Crystal record: Cs2CaV4O12 (P4/mmm)

The starting structure is that of Cs2SrV4O12 (P4/mmm), with Sr replaced by Ca.

Method
VASP relaxed the atoms and the lattice in PBE+U, with PBE PAW potentials (O, Ca_pv, V_pv, Cs_sv), a 520 eV cutoff, Gaussian smearing of 0.05 eV, U = 3.25 eV on V d and 3×3×4 k-points along the computed cell's own vectors. r2SCAN was run once at that geometry, with no U, from the same starting spins. The spins are collinear and spin–orbit coupling is left out, so no moment has an orbital part. An atom's moment is the part within a sphere round it, so the atoms' moments needn't add up to the cell's.

Computing times, on virtual CPUs of a shared Intel Xeon server
Method | k-points | Work | Runs | Total CPU time
PBE+U (VASP) | 3×3×4 | 1 cell of 19 atoms, relaxed | 4 | 71 min
r2SCAN (VASP) | 3×3×4 | 1 cell of 19 atoms, fixed geometry | 1 | 45 min
A total includes any relaxation, mostly from another method's geometry, and further runs for band edges, spin states, other properties or references, whose cells and meshes can differ.

The PBE+U formation energy is against the pure elements, each relaxed by the same method but with no U on V. It includes the fitted corrections of Wang et al. (2021) that the Materials Project uses: −0.687 eV for each O and −1.700 eV for each V. In a test on known compounds, such values lay typically 0.05 eV per atom from measured enthalpies, and over 0.18 in one case of ten. It doesn't show whether the crystal is stable against other compounds.

Results
Property | Method and value
Net spin moment of the 19-atom cell | PBE+U gives 0.00 μB, r2SCAN gives 0.00 μB
Formation energy | PBE+U gives −2.554 eV/atom
Volume | PBE+U gives 18.55 Å³ per atom

In PBE+U the state given has no atom with a moment of 0.1 μB or more, and a gap at the computed k-points. Its spins started with sizes of 3 μB on V. The crystal was first relaxed from a start with parallel spins, and two other patterns of signs were then tried at that geometry. Both ended with much the same moments as the first. An order that wasn't tried may lie lower. The relaxation kept the symmetry of the atoms and their starting spins. Any distortions of under 0.02 Å were then averaged out.

Structure
The crystal is tetragonal, P4/mmm (No. 123), with a = 7.917 Å, c = 5.623 Å. These and the sites are of the conventional cell, and the computed one has 19 atoms.

Element | Site | Position | Spin moment in PBE+U (μB) | Spin moment in r2SCAN (μB)
O | 8r | 0.3123, 0.3123, 0.2453 | 0.00 | 0.00
O | 4l | 0, 0.2669, 0 | 0.00 | 0.00
Ca | 1d | 1/2, 1/2, 1/2 | 0.00 | 0.00
V | 4j | 0.2271, 0.2271, 0 | 0.00 | 0.00
Cs | 2e | 0, 1/2, 1/2 | 0.00 | 0.00